Relaxed structures: IrPdGe

In IrPdGe, every Pd atom was replaced by Ru or Pt. Each began in the structure of IrPdGe, and the atoms and the lattice relaxed within its symmetry.

IrPdGe (P-62m), relaxed in r2SCAN (our DFT code):
{"group": "P-62m", "cell": {"a": 6.412, "c": 3.807}, "sites": [["Ge", "1b", 0, 0, 0.5], ["Ge", "2c", "1/3", "2/3", 0], ["Ir", "3f", 0, 0.2597, 0], ["Pd", "3g", 0, 0.5952, 0.5]]}

IrPdGe (P-62m), relaxed in PBEsol (our DFT code):
{"group": "P-62m", "cell": {"a": 6.403, "c": 3.758}, "sites": [["Ge", "1b", 0, 0, 0.5], ["Ge", "2c", "1/3", "2/3", 0], ["Ir", "3f", 0, 0.2595, 0], ["Pd", "3g", 0, 0.5952, 0.5]]}

IrPdGe (P-62m), relaxed in TM (VASP):
{"group": "P-62m", "cell": {"a": 6.424, "c": 3.746}, "sites": [["Ge", "1b", 0, 0, 0.5], ["Ge", "2c", "1/3", "2/3", 0], ["Ir", "3f", 0, 0.259, 0], ["Pd", "3g", 0, 0.5945, 0.5]]}

IrPdGe (P-62m), relaxed in r2SCAN+SOC (our DFT code):
{"group": "P-62m", "cell": {"a": 6.413, "c": 3.808}, "sites": [["Ge", "1b", 0, 0, 0.5], ["Ge", "2c", "1/3", "2/3", 0], ["Ir", "3f", 0, 0.2592, 0], ["Pd", "3g", 0, 0.595, 0.5]]}

IrPdGe (P-62m), relaxed in HSE06 (our DFT code):
{"group": "P-62m", "cell": {"a": 6.402, "c": 3.783}, "sites": [["Ge", "1b", 0, 0, 0.5], ["Ge", "2c", "1/3", "2/3", 0], ["Ir", "3f", 0, 0.2598, 0], ["Pd", "3g", 0, 0.5946, 0.5]]}

IrPdGe (P-62m), relaxed in rev-vdW-DF2 (CP2K):
{"group": "P-62m", "cell": {"a": 6.473, "c": 3.829}, "sites": [["Ge", "1b", 0, 0, 0.5], ["Ge", "2c", "1/3", "2/3", 0], ["Ir", "3f", 0, 0.2592, 0], ["Pd", "3g", 0, 0.5934, 0.5]]}

IrRuGe (P-62m), unstable to distortion according to a learned potential, relaxed in PBEsol (our DFT code):
{"group": "P-62m", "cell": {"a": 6.249, "c": 3.83}, "sites": [["Ge", "1b", 0, 0, 0.5], ["Ge", "2c", "1/3", "2/3", 0], ["Ir", "3f", 0, 0.2565, 0], ["Ru", "3g", 0, 0.5966, 0.5]]}

IrRuGe (P-62m), unstable to distortion according to a learned potential, relaxed in TM (VASP):
{"group": "P-62m", "cell": {"a": 6.258, "c": 3.832}, "sites": [["Ge", "1b", 0, 0, 0.5], ["Ge", "2c", "1/3", "2/3", 0], ["Ir", "3f", 0, 0.2557, 0], ["Ru", "3g", 0, 0.5952, 0.5]]}

IrRuGe (P-62m), unstable to distortion according to a learned potential, relaxed in r2SCAN+SOC (our DFT code):
{"group": "P-62m", "cell": {"a": 6.272, "c": 3.85}, "sites": [["Ge", "1b", 0, 0, 0.5], ["Ge", "2c", "1/3", "2/3", 0], ["Ir", "3f", 0, 0.2572, 0], ["Ru", "3g", 0, 0.5998, 0.5]]}

IrRuGe (P-62m), unstable to distortion according to a learned potential, relaxed in HSE06 (our DFT code):
{"group": "P-62m", "cell": {"a": 6.268, "c": 3.804}, "sites": [["Ge", "1b", 0, 0, 0.5], ["Ge", "2c", "1/3", "2/3", 0], ["Ir", "3f", 0, 0.2583, 0], ["Ru", "3g", 0, 0.6038, 0.5]]}

IrRuGe (P-62m), unstable to distortion according to a learned potential, relaxed in rev-vdW-DF2 (CP2K):
{"group": "P-62m", "cell": {"a": 6.317, "c": 3.88}, "sites": [["Ge", "1b", 0, 0, 0.5], ["Ge", "2c", "1/3", "2/3", 0], ["Ir", "3f", 0, 0.2569, 0], ["Ru", "3g", 0, 0.5981, 0.5]]}

IrPtGe (P-62m), relaxed in PBEsol (our DFT code):
{"group": "P-62m", "cell": {"a": 6.46, "c": 3.718}, "sites": [["Ge", "1b", 0, 0, 0.5], ["Ge", "2c", "1/3", "2/3", 0], ["Ir", "3f", 0, 0.2643, 0], ["Pt", "3g", 0, 0.603, 0.5]]}

IrPtGe (P-62m), relaxed in TM (VASP):
{"group": "P-62m", "cell": {"a": 6.477, "c": 3.702}, "sites": [["Ge", "1b", 0, 0, 0.5], ["Ge", "2c", "1/3", "2/3", 0], ["Ir", "3f", 0, 0.2635, 0], ["Pt", "3g", 0, 0.6016, 0.5]]}

IrPtGe (P-62m), relaxed in r2SCAN+SOC (our DFT code):
{"group": "P-62m", "cell": {"a": 6.472, "c": 3.754}, "sites": [["Ge", "1b", 0, 0, 0.5], ["Ge", "2c", "1/3", "2/3", 0], ["Ir", "3f", 0, 0.265, 0], ["Pt", "3g", 0, 0.6045, 0.5]]}

IrPtGe (P-62m), relaxed in HSE06 (our DFT code):
{"group": "P-62m", "cell": {"a": 6.454, "c": 3.735}, "sites": [["Ge", "1b", 0, 0, 0.5], ["Ge", "2c", "1/3", "2/3", 0], ["Ir", "3f", 0, 0.2647, 0], ["Pt", "3g", 0, 0.6027, 0.5]]}

IrPtGe (P-62m), relaxed in rev-vdW-DF2 (CP2K):
{"group": "P-62m", "cell": {"a": 6.529, "c": 3.774}, "sites": [["Ge", "1b", 0, 0, 0.5], ["Ge", "2c", "1/3", "2/3", 0], ["Ir", "3f", 0, 0.2653, 0], ["Pt", "3g", 0, 0.6031, 0.5]]}
